Crystal record: TaNbW4 (F-43m)

TaNbW4 was modelled from TaNbCr4 (F-43m; itself made from TaCr2 by substitution) by replacing Cr by W.

We optimised the atoms and lattice with plane-wave PBEsol in VASP, keeping the symmetry. We then ran r2SCAN (VASP) on the result. For comparison we relaxed it with the machine-learned potential SevenNet-0.

Computing times, on virtual CPUs of a shared Intel Xeon server
Method | k-points | One run
PBEsol (VASP) | 9×9×9 | 75 s on 1 CPU
r2SCAN (VASP) | 9×9×9 | 4 min on 1 CPU
SevenNet-0 | n/a | under 1 s on 1 CPU
One run is the wall time to compute the 6-atom cell from scratch, at fixed geometry with those k-points, plus any analysis of its bands, orbitals and charges, which differs between methods.

The density of states is a broadened average over interpolated bands, and can be 20% or more from the value at the Fermi level itself.

The crystal is cubic (F-43m). Its primitive cell in fractional coordinates:
a, b, c = 5.256, 5.256, 5.256 Å; α, β, γ = 60°, 60°, 60°
W 0.625 0.625 0.125
W 0.625 0.625 0.625
W 0.125 0.625 0.625
W 0.625 0.125 0.625
Nb 0.25 0.25 0.25
Ta 0 0 0

Property | PBEsol | SevenNet-0 | r2SCAN
Formation energy (eV/atom) | 0.104 | −0.133 | n/a
Volume per atom (Å³) | 17.11 | 17.50 | n/a
Bulk modulus (GPa) | n/a | 247 | n/a
Density of states at E_F (states/eV per atom) | 1.04 | n/a | 0.88

It has no band gap in PBEsol, and the states at the Fermi level are mainly W d and Nb d.

At 0 K, SevenNet-0 finds no imaginary vibration in a supercell of 48 atoms. In PBEsol it is unstable against its elements.